Relaxed structures: Sc8C4N

In Sc8C4N, one N atom in 4 was replaced by O or P. All runs used one cell of 52 atoms, in which the atoms and the lattice relaxed.

Sc8C4N (R-3m), relaxed in PBEsol:
{"group": "R-3m", "cell": {"a": 6.567, "c": 16.066}, "sites": [["C", "3a", 0, 0, 0], ["C", "9e", 0, 0.5, 0], ["N", "3b", 0, 0, 0.5], ["Sc", "6c", 0, 0, 0.2595], ["Sc", "18h", 0.0123, 0.5061, 0.2552]]}

Sc8C4N (R-3m), relaxed in r2SCAN+D3(BJ)-ATM:
{"group": "R-3m", "cell": {"a": 6.608, "c": 16.148}, "sites": [["C", "3a", 0, 0, 0], ["C", "9e", 0, 0.5, 0], ["N", "3b", 0, 0, 0.5], ["Sc", "6c", 0, 0, 0.2597], ["Sc", "18h", 0.0117, 0.5058, 0.2552]]}

O substituting for N in Sc8C4N (R-3m), 1 in 4, relaxed in r2SCAN:
{"group": "R-3m", "cell": {"a": 13.257, "c": 16.191}, "sites": [["C", "3a", 0, 0, 0], ["C", "9e", 0, 0.5, 0], ["C", "18f", 0, 0.2502, 0], ["C", "18h", 0.083, 0.1661, 0.6657], ["N", "9d", 0, 0.5, 0.5], ["O", "3b", 0, 0, 0.5], ["Sc", "6c", 0, 0, 0.2597], ["Sc", "18h", 0.0002, 0.5001, 0.7406], ["Sc", "18h", 0.0818, 0.1636, 0.41], ["Sc", "18h", 0.0861, 0.1722, 0.922], ["Sc", "36i", 0.0063, 0.2534, 0.7449]]}

O substituting for N in Sc8C4N (R-3m), 1 in 4, relaxed in PBEsol:
{"group": "R-3m", "cell": {"a": 13.131, "c": 16.045}, "sites": [["C", "3a", 0, 0, 0], ["C", "9e", 0, 0.5, 0], ["C", "18f", 0, 0.2502, 0], ["C", "18h", 0.083, 0.1661, 0.6657], ["N", "9d", 0, 0.5, 0.5], ["O", "3b", 0, 0, 0.5], ["Sc", "6c", 0, 0, 0.2592], ["Sc", "18h", 0.0003, 0.5001, 0.741], ["Sc", "18h", 0.0816, 0.1631, 0.4104], ["Sc", "18h", 0.0862, 0.1725, 0.9218], ["Sc", "36i", 0.0063, 0.2534, 0.7451]]}

O substituting for N in Sc8C4N (R-3m), 1 in 4, relaxed in r2SCAN+D3(BJ)-ATM:
{"group": "R-3m", "cell": {"a": 13.215, "c": 16.117}, "sites": [["C", "3a", 0, 0, 0], ["C", "9e", 0, 0.5, 0], ["C", "18f", 0, 0.2502, 0], ["C", "18h", 0.083, 0.1661, 0.6656], ["N", "9d", 0, 0.5, 0.5], ["O", "3b", 0, 0, 0.5], ["Sc", "6c", 0, 0, 0.2594], ["Sc", "18h", 0.0003, 0.5001, 0.741], ["Sc", "18h", 0.0818, 0.1637, 0.4103], ["Sc", "18h", 0.086, 0.1721, 0.9218], ["Sc", "36i", 0.0062, 0.2533, 0.7451]]}

P substituting for N in Sc8C4N (R-3m), 1 in 4, relaxed in r2SCAN:
{"group": "R-3m", "cell": {"a": 13.329, "c": 16.504}, "sites": [["C", "3a", 0, 0, 0], ["C", "9e", 0, 0.5, 0], ["C", "18f", 0, 0.2497, 0], ["C", "18h", 0.0843, 0.1686, 0.6714], ["N", "9d", 0, 0.5, 0.5], ["P", "3b", 0, 0, 0.5], ["Sc", "6c", 0, 0, 0.2595], ["Sc", "18h", 0.0021, 0.501, 0.2618], ["Sc", "18h", 0.0852, 0.1704, 0.4024], ["Sc", "18h", 0.0859, 0.1719, 0.9233], ["Sc", "36i", 0.0084, 0.2555, 0.7461]]}

P substituting for N in Sc8C4N (R-3m), 1 in 4, relaxed in PBEsol:
{"group": "R-3m", "cell": {"a": 13.203, "c": 16.349}, "sites": [["C", "3a", 0, 0, 0], ["C", "9e", 0, 0.5, 0], ["C", "18f", 0, 0.2497, 0], ["C", "18h", 0.0842, 0.1685, 0.6711], ["N", "9d", 0, 0.5, 0.5], ["P", "3b", 0, 0, 0.5], ["Sc", "6c", 0, 0, 0.2592], ["Sc", "18h", 0.0021, 0.5011, 0.2613], ["Sc", "18h", 0.0851, 0.1703, 0.4027], ["Sc", "18h", 0.0861, 0.1722, 0.923], ["Sc", "36i", 0.0084, 0.2554, 0.7462]]}

P substituting for N in Sc8C4N (R-3m), 1 in 4, relaxed in r2SCAN+D3(BJ)-ATM:
{"group": "R-3m", "cell": {"a": 13.285, "c": 16.429}, "sites": [["C", "3a", 0, 0, 0], ["C", "9e", 0, 0.5, 0], ["C", "18f", 0, 0.2497, 0], ["C", "18h", 0.0843, 0.1685, 0.6714], ["N", "9d", 0, 0.5, 0.5], ["P", "3b", 0, 0, 0.5], ["Sc", "6c", 0, 0, 0.2592], ["Sc", "18h", 0.0022, 0.5011, 0.2614], ["Sc", "18h", 0.0853, 0.1706, 0.4027], ["Sc", "18h", 0.0859, 0.1718, 0.923], ["Sc", "36i", 0.0082, 0.2553, 0.7463]]}
